Relaxed structures: Sc2InSe

In Sc2InSe, one In atom in 8 was replaced by Fe, Cd or Pb. All runs used one cell of 32 atoms, in which the atoms and the lattice relaxed.

Sc2InSe (P63/mmc), relaxed in r2SCAN+rVV10:
{"group": "P6_3/mmc", "cell": {"a": 3.67, "c": 15.264}, "sites": [["In", "2c", "1/3", "2/3", 0.25], ["Sc", "4f", "1/3", "2/3", 0.6061], ["Se", "2a", 0, 0, 0]]}

Sc2InSe (P63/mmc), relaxed in HSEsol:
{"group": "P6_3/mmc", "cell": {"a": 3.625, "c": 15.249}, "sites": [["In", "2d", "1/3", "2/3", 0.75], ["Sc", "4f", "1/3", "2/3", 0.1053], ["Se", "2a", 0, 0, 0]]}

Fe substituting for In in Sc2InSe (P63/mmc), 1 in 8, spin-polarized, relaxed in r2SCAN:
{"group": "P-6m2", "cell": {"a": 7.375, "c": 15.115}, "sites": [["Fe", "1a", 0, 0, 0], ["In", "1f", "2/3", "1/3", 0.5], ["In", "3j", 0.5238, 0.0476, 0], ["In", "3k", 0.1819, 0.3639, 0.5], ["Sc", "2g", 0, 0, 0.3669], ["Sc", "2i", "2/3", "1/3", 0.1556], ["Sc", "6n", 0.0047, 0.5024, 0.3513], ["Sc", "6n", 0.1581, 0.3163, 0.1298], ["Se", "2h", "1/3", "2/3", 0.2367], ["Se", "6n", 0.3222, 0.1611, 0.2509]]}

Fe substituting for In in Sc2InSe (P63/mmc), 1 in 8, spin-polarized, relaxed in PBEsol:
{"group": "P-6m2", "cell": {"a": 7.275, "c": 14.904}, "sites": [["Fe", "1a", 0, 0, 0], ["In", "1f", "2/3", "1/3", 0.5], ["In", "3j", 0.5254, 0.0508, 0], ["In", "3k", 0.1825, 0.365, 0.5], ["Sc", "2g", 0, 0, 0.3659], ["Sc", "2i", "2/3", "1/3", 0.1577], ["Sc", "6n", 0.007, 0.5035, 0.3483], ["Sc", "6n", 0.1541, 0.3083, 0.1248], ["Se", "2h", "1/3", "2/3", 0.2309], ["Se", "6n", 0.3192, 0.1596, 0.2494]]}

Fe substituting for In in Sc2InSe (P63/mmc), 1 in 8, spin-polarized, relaxed in r2SCAN+rVV10:
{"group": "P-6m2", "cell": {"a": 7.339, "c": 15.083}, "sites": [["Fe", "1a", 0, 0, 0], ["In", "1f", "2/3", "1/3", 0.5], ["In", "3j", 0.5236, 0.0472, 0], ["In", "3k", 0.182, 0.364, 0.5], ["Sc", "2g", 0, 0, 0.3671], ["Sc", "2i", "2/3", "1/3", 0.1555], ["Sc", "6n", 0.0045, 0.5022, 0.3513], ["Sc", "6n", 0.1584, 0.3169, 0.1298], ["Se", "2h", "1/3", "2/3", 0.2367], ["Se", "6n", 0.3219, 0.1609, 0.2507]]}

Fe substituting for In in Sc2InSe (P63/mmc), 1 in 8, spin-polarized, relaxed in HSEsol:
{"group": "P-6m2", "cell": {"a": 7.251, "c": 15.12}, "sites": [["Fe", "1a", 0, 0, 0], ["In", "1f", "2/3", "1/3", 0.5], ["In", "3j", 0.5205, 0.0409, 0], ["In", "3k", 0.1796, 0.3592, 0.5], ["Sc", "2g", 0, 0, 0.3642], ["Sc", "2i", "2/3", "1/3", 0.154], ["Sc", "6n", 0.0038, 0.5019, 0.3519], ["Sc", "6n", 0.1595, 0.319, 0.134], ["Se", "2h", "1/3", "2/3", 0.2395], ["Se", "6n", 0.3243, 0.1621, 0.2509]]}

Fe substituting for In in Sc2InSe (P63/mmc), 1 in 8, spin-polarized, relaxed in HSE06:
{"group": "P-6m2", "cell": {"a": 7.325, "c": 15.272}, "sites": [["Fe", "1a", 0, 0, 0], ["In", "1f", "2/3", "1/3", 0.5], ["In", "3j", 0.5201, 0.0403, 0], ["In", "3k", 0.1793, 0.3586, 0.5], ["Sc", "2g", 0, 0, 0.3642], ["Sc", "2i", "2/3", "1/3", 0.1538], ["Sc", "6n", 0.0038, 0.5019, 0.3521], ["Sc", "6n", 0.1595, 0.3191, 0.1341], ["Se", "2h", "1/3", "2/3", 0.2398], ["Se", "6n", 0.3247, 0.1623, 0.2511]]}

Cd substituting for In in Sc2InSe (P63/mmc), 1 in 8, relaxed in r2SCAN:
{"group": "P-6m2", "cell": {"a": 7.377, "c": 15.293}, "sites": [["Cd", "1a", 0, 0, 0], ["In", "1f", "2/3", "1/3", 0.5], ["In", "3j", 0.0271, 0.5135, 0], ["In", "3k", 0.1625, 0.3251, 0.5], ["Sc", "2g", 0, 0, 0.353], ["Sc", "2i", "2/3", "1/3", 0.1372], ["Sc", "6n", 0.1649, 0.3299, 0.1457], ["Sc", "6n", 0.5001, 0.0001, 0.3568], ["Se", "2h", "1/3", "2/3", 0.2508], ["Se", "6n", 0.3379, 0.1689, 0.2494]]}

Cd substituting for In in Sc2InSe (P63/mmc), 1 in 8, relaxed in PBEsol:
{"group": "P-6m2", "cell": {"a": 7.256, "c": 15.269}, "sites": [["Cd", "1a", 0, 0, 0], ["In", "1f", "2/3", "1/3", 0.5], ["In", "3j", 0.0047, 0.5024, 0], ["In", "3k", 0.1666, 0.3331, 0.5], ["Sc", "2g", 0, 0, 0.3545], ["Sc", "2i", "2/3", "1/3", 0.1444], ["Sc", "6n", 0.0004, 0.5002, 0.3545], ["Sc", "6n", 0.1653, 0.3306, 0.1454], ["Se", "2h", "1/3", "2/3", 0.2491], ["Se", "6n", 0.3341, 0.167, 0.2501]]}

Cd substituting for In in Sc2InSe (P63/mmc), 1 in 8, relaxed in r2SCAN+rVV10:
{"group": "P-6m2", "cell": {"a": 7.342, "c": 15.256}, "sites": [["Cd", "1a", 0, 0, 0], ["In", "1f", "2/3", "1/3", 0.5], ["In", "3j", 0.0264, 0.5132, 0], ["In", "3k", 0.1617, 0.3233, 0.5], ["Sc", "2g", 0, 0, 0.3527], ["Sc", "2i", "2/3", "1/3", 0.1371], ["Sc", "6n", 0, 0.5, 0.3571], ["Sc", "6n", 0.1649, 0.3299, 0.1456], ["Se", "2h", "1/3", "2/3", 0.2509], ["Se", "6n", 0.3382, 0.1691, 0.2494]]}

Cd substituting for In in Sc2InSe (P63/mmc), 1 in 8, relaxed in HSE06:
{"group": "P-6m2", "cell": {"a": 7.329, "c": 15.394}, "sites": [["Cd", "1a", 0, 0, 0], ["In", "1f", "2/3", "1/3", 0.5], ["In", "3j", 0.0251, 0.5125, 0], ["In", "3k", 0.1636, 0.3271, 0.5], ["Sc", "2g", 0, 0, 0.3532], ["Sc", "2i", "2/3", "1/3", 0.1392], ["Sc", "6n", 0.1649, 0.3298, 0.1462], ["Sc", "6n", 0.5001, 0.0002, 0.356], ["Se", "2h", "1/3", "2/3", 0.2504], ["Se", "6n", 0.3373, 0.1686, 0.2497]]}

Pb substituting for In in Sc2InSe (P63/mmc), 1 in 8, relaxed in r2SCAN:
{"group": "P-6m2", "cell": {"a": 7.394, "c": 15.237}, "sites": [["In", "1f", "2/3", "1/3", 0.5], ["In", "3j", 0.5075, 0.0149, 0], ["In", "3k", 0.1697, 0.3393, 0.5], ["Pb", "1a", 0, 0, 0], ["Sc", "2g", 0, 0, 0.3581], ["Sc", "2i", "2/3", "1/3", 0.1477], ["Sc", "6n", 0.1687, 0.3375, 0.1429], ["Sc", "6n", 0.5004, 0.0008, 0.3554], ["Se", "2h", "1/3", "2/3", 0.25], ["Se", "6n", 0.33, 0.165, 0.25]]}

Pb substituting for In in Sc2InSe (P63/mmc), 1 in 8, relaxed in PBEsol:
{"group": "P-6m2", "cell": {"a": 7.276, "c": 15.212}, "sites": [["In", "1f", "2/3", "1/3", 0.5], ["In", "3j", 0.506, 0.0119, 0], ["In", "3k", 0.1688, 0.3375, 0.5], ["Pb", "1a", 0, 0, 0], ["Sc", "2g", 0, 0, 0.3565], ["Sc", "2i", "2/3", "1/3", 0.148], ["Sc", "6n", 0.1685, 0.3369, 0.1445], ["Sc", "6n", 0.5005, 0.0009, 0.3544], ["Se", "2h", "1/3", "2/3", 0.2504], ["Se", "6n", 0.3306, 0.1653, 0.25]]}

Pb substituting for In in Sc2InSe (P63/mmc), 1 in 8, relaxed in r2SCAN+rVV10:
{"group": "P-6m2", "cell": {"a": 7.358, "c": 15.21}, "sites": [["In", "1f", "2/3", "1/3", 0.5], ["In", "3j", 0.5085, 0.0169, 0], ["In", "3k", 0.1719, 0.3438, 0.5], ["Pb", "1a", 0, 0, 0], ["Sc", "2g", 0, 0, 0.3594], ["Sc", "2i", "2/3", "1/3", 0.1483], ["Sc", "6n", 0.1687, 0.3375, 0.1426], ["Sc", "6n", 0.5005, 0.001, 0.3552], ["Se", "2h", "1/3", "2/3", 0.2498], ["Se", "6n", 0.3291, 0.1646, 0.2501]]}

Pb substituting for In in Sc2InSe (P63/mmc), 1 in 8, relaxed in HSE06:
{"group": "P-6m2", "cell": {"a": 7.343, "c": 15.33}, "sites": [["In", "1f", "2/3", "1/3", 0.5], ["In", "3j", 0.5082, 0.0163, 0], ["In", "3k", 0.1697, 0.3395, 0.5], ["Pb", "1a", 0, 0, 0], ["Sc", "2g", 0, 0, 0.3579], ["Sc", "2i", "2/3", "1/3", 0.1484], ["Sc", "6n", 0.1685, 0.337, 0.1432], ["Sc", "6n", 0.5003, 0.0006, 0.3548], ["Se", "2h", "1/3", "2/3", 0.2498], ["Se", "6n", 0.3297, 0.1648, 0.2501]]}
